Relaxed structures: Cr2NiCu

In Cr2NiCu, every Cu atom was replaced by Zn, Ag or Au. Each began in the structure of Cr2NiCu, and the atoms and the lattice relaxed within its symmetry.

Cr2NiCu (P4/mmm), spin-polarized, relaxed in LDA (our DFT code):
{"group": "P4/mmm", "cell": {"a": 3.35, "c": 3.79}, "sites": [["Cr", "2e", 0, 0.5, 0.5], ["Cu", "1c", 0.5, 0.5, 0], ["Ni", "1a", 0, 0, 0]]}

Cr2NiZn (P4/mmm), spin-polarized, relaxed in PBEsol (VASP):
{"group": "P4/mmm", "cell": {"a": 3.41, "c": 4.016}, "sites": [["Cr", "2e", 0, 0.5, 0.5], ["Ni", "1a", 0, 0, 0], ["Zn", "1c", 0.5, 0.5, 0]]}

Cr2NiZn (P4/mmm), spin-polarized, relaxed in LDA (our DFT code):
{"group": "P4/mmm", "cell": {"a": 3.339, "c": 3.978}, "sites": [["Cr", "2e", 0, 0.5, 0.5], ["Ni", "1a", 0, 0, 0], ["Zn", "1c", 0.5, 0.5, 0]]}

Cr2NiZn (P4/mmm), spin-polarized, relaxed in r2SCAN (our DFT code):
{"group": "P4/mmm", "cell": {"a": 3.519, "c": 4.059}, "sites": [["Cr", "2e", 0, 0.5, 0.5], ["Ni", "1a", 0, 0, 0], ["Zn", "1c", 0.5, 0.5, 0]]}

Cr2NiAg (P4/mmm), spin-polarized, unstable to distortion according to a learned potential, relaxed in LDA (our DFT code):
{"group": "P4/mmm", "cell": {"a": 3.517, "c": 3.921}, "sites": [["Ag", "1c", 0.5, 0.5, 0], ["Cr", "2e", 0, 0.5, 0.5], ["Ni", "1a", 0, 0, 0]]}

Cr2NiAg (P4/mmm), spin-polarized, unstable to distortion according to a learned potential, relaxed in r2SCAN (our DFT code):
{"group": "P4/mmm", "cell": {"a": 3.786, "c": 3.951}, "sites": [["Ag", "1c", 0.5, 0.5, 0], ["Cr", "2e", 0, 0.5, 0.5], ["Ni", "1a", 0, 0, 0]]}

Cr2NiAu (P4/mmm), spin-polarized, unstable to distortion according to a learned potential, relaxed in LDA (our DFT code):
{"group": "P4/mmm", "cell": {"a": 3.556, "c": 3.88}, "sites": [["Au", "1c", 0.5, 0.5, 0], ["Cr", "2e", 0, 0.5, 0.5], ["Ni", "1a", 0, 0, 0]]}

Cr2NiAg (P4/mmm), held on the lattice of Cr2NiCu, spin-polarized, relaxed in PBEsol (VASP):
{"group": "P4/mmm", "cell": {"a": 3.418, "c": 3.815}, "sites": [["Ag", "1c", 0.5, 0.5, 0], ["Cr", "2e", 0, 0.5, 0.5], ["Ni", "1a", 0, 0, 0]]}

Cr2NiAg (P4/mmm), held on the lattice of Cr2NiCu, spin-polarized, relaxed in LDA (our DFT code):
{"group": "P4/mmm", "cell": {"a": 3.35, "c": 3.79}, "sites": [["Ag", "1c", 0.5, 0.5, 0], ["Cr", "2e", 0, 0.5, 0.5], ["Ni", "1a", 0, 0, 0]]}

Cr2NiAg (P4/mmm), held on the lattice of Cr2NiCu, spin-polarized, relaxed in r2SCAN (our DFT code):
{"group": "P4/mmm", "cell": {"a": 3.554, "c": 3.815}, "sites": [["Ag", "1c", 0.5, 0.5, 0], ["Cr", "2e", 0, 0.5, 0.5], ["Ni", "1a", 0, 0, 0]]}
